Computed properties of Zr2TaSe6 (R-3)

The starting structure is that of ZrSe2 (P-3m1), with 1/3 of the Zr replaced by Ta in one ordered arrangement.

The geometry is from r2SCAN+D3(BJ) (VASP, 450 eV cutoff) under symmetry constraints. Single-point runs followed with the hybrid HSE06+D3(BJ) (VASP) and the hybrid HSE12s (VASP). Values from rev-vdW-DF2 (VASP) follow a separate relaxation.

Computing times, on virtual CPUs of a shared Intel Xeon server
Method | k-points | One run
r2SCAN+D3(BJ) (VASP) | 6×6×6 | not given
r2SCAN+D3(BJ) (GPAW) | 6×6×6 | 3.2 min on 8 CPUs
rev-vdW-DF2 (VASP) | 6×6×6 | not given
r2SCAN+rVV10 (VASP) | 6×6×6 | not given
MS-B86bl (VASP) | 6×6×6 | not given
HSE06+D3(BJ) (VASP) | 6×6×6 | not given
HSE12s (VASP) | 6×6×6 | not given
One run is the wall time to compute the 9-atom cell from scratch, at fixed geometry with those k-points, plus any analysis of its bands, orbitals and charges, which differs between methods. HSE06+D3(BJ) (VASP) takes its exact exchange from every second k-point along each axis.

HSE06+D3(BJ) tends to make a metal's bands too wide and its moments too large, so a GGA is often nearer to measurement. HSE12s tends to make a metal's bands too wide and its moments too large, so a GGA is often nearer to measurement. HSE12s is a refit of the screened hybrid HSE06, with more exact exchange of half the range. The density of states is a broadened average over interpolated bands, and can be 20% or more from the value at the Fermi level itself. The k-mesh alone can make changes of about 3% in the density of states, so its trend here is hardly resolved.

The crystal is trigonal (R-3). Its primitive cell in fractional coordinates:
a, b, c = 7.204, 7.204, 7.204 Å; α, β, γ = 52.41°, 52.41°, 52.41°
Se 0.4138 0.091 0.7371
Se 0.909 0.2629 0.5862
Se 0.091 0.7371 0.4138
Se 0.5862 0.909 0.2629
Se 0.7371 0.4138 0.091
Se 0.2629 0.5862 0.909
Zr 0.8333 0.8333 0.8333
Zr 0.1667 0.1667 0.1667
Ta 0.5 0.5 0.5

Method | Formation energy (eV/atom) | Volume per atom (Å³) | Density of states within 0.4 eV of E_F (states/eV per atom)
r2SCAN+D3(BJ) | −1.328 | 24.14 | 0.39
HSE06+D3(BJ) | n/a | n/a | 0.33
rev-vdW-DF2 | −1.157 | 23.78 | 0.39
HSE12s | n/a | n/a | 0.34

It has no band gap in r2SCAN+D3(BJ), and the states at the Fermi level are mainly Ta d and Zr d. It has none in HSE06+D3(BJ) or HSE12s either.